Computed properties of Mn2CoNi9 (P-3m1)

This crystal was modelled from MnNi3 (Pm-3m) by replacing 33.3% of the Mn by Pt in an ordered pattern, then replacing Pt by Co.

Structure relaxed by r2SCAN in our DFT code. Also run on that structure: PBEsol+SOC (VASP). Relaxed separately: the hybrid HSE06 (our DFT code) and PBEsol (our DFT code).

Computing times, on virtual CPUs of a shared AMD EPYC server
Method | k-points | One run
r2SCAN (our DFT code) | 8×8×6 | 2.1 min on 1 CPU
PBEsol (our DFT code) | 8×8×6 | 96 s on 1 CPU
PBEsol+SOC (VASP) | 8×8×6 | not given
r2SCAN (our DFT code, second run) | 8×8×6 | 1.8 min on 1 CPU
HSE06 (our DFT code) | 8×8×6 | 1.9 min on 16 CPUs
PBEsol+DMFT (w2dynamics) | 10×10×6 | not given
One run is the wall time to compute the 12-atom cell from scratch, at fixed geometry with those k-points, plus any analysis of its bands, orbitals and charges, which differs between methods. DMFT's k-points and times are for primitive cells, which can have fewer atoms, and one run covers its bands and all the iterations of its loop.

r2SCAN tends to overstate a metal's moments. The formation energy's elemental references include antiferromagnetic fcc Mn. HSE06 tends to make a metal's bands too wide and its moments too large, so a GGA is often nearer to measurement. The density of states is a broadened average over interpolated bands, and can be 20% or more from the value at the Fermi level itself. The spins were started parallel, and another order may lie lower.

Property | Method and value
Formation energy (eV/atom) | r2SCAN gives −0.147, HSE06 gives −0.220, PBEsol gives −0.053
Spin moment per atom (μB) | r2SCAN gives 1.31, HSE06 gives 1.36, PBEsol gives 1.15, PBEsol+SOC gives 1.16
Volume per atom (Å³) | r2SCAN gives 11.00, HSE06 gives 11.43, PBEsol gives 10.71
Bulk modulus (GPa) | PBEsol gives 211
Density of states within 0.4 eV of E_F (states/eV per atom) | r2SCAN gives 0.70, HSE06 gives 0.27, PBEsol gives 1.13, PBEsol+SOC gives 1.14
Shear modulus (GPa) | PBEsol gives 107
Debye temperature from elasticity (K) | PBEsol gives 519

It has no band gap in r2SCAN, and the states at the Fermi level are mainly Ni d. It has none in HSE06 either. Dynamical mean-field theory (PBEsol+DMFT in w2dynamics; U = 7.3 eV and J = 0.88 eV on Co d; U = 6 eV and J = 0.76 eV on Mn d; U = 8.5 eV and J = 0.93 eV on Ni d) describes the paramagnet at 600 K. Such results depend on U and J. The paramagnet is a metal whose carriers scatter off the localised d electrons of Mn, so no mass enhancement is given. It has unscreened d moments of up to 3.5 μB.

At 0 K, r2SCAN finds no imaginary vibration at the zone centre.

data_Mn2CoNi9
_symmetry_space_group_name_H-M 'P-3m1'
_symmetry_Int_Tables_number 164
_cell_length_a 4.995
_cell_length_b 4.995
_cell_length_c 6.109
_cell_angle_alpha 90
_cell_angle_beta 90
_cell_angle_gamma 120
loop_
_atom_site_label
_atom_site_fract_x
_atom_site_fract_y
_atom_site_fract_z
Co1 0 0 0
Mn1 0.6667 0.3333 0.3376
Ni1 0 0.5 0
Ni2 0.1648 0.3296 0.3287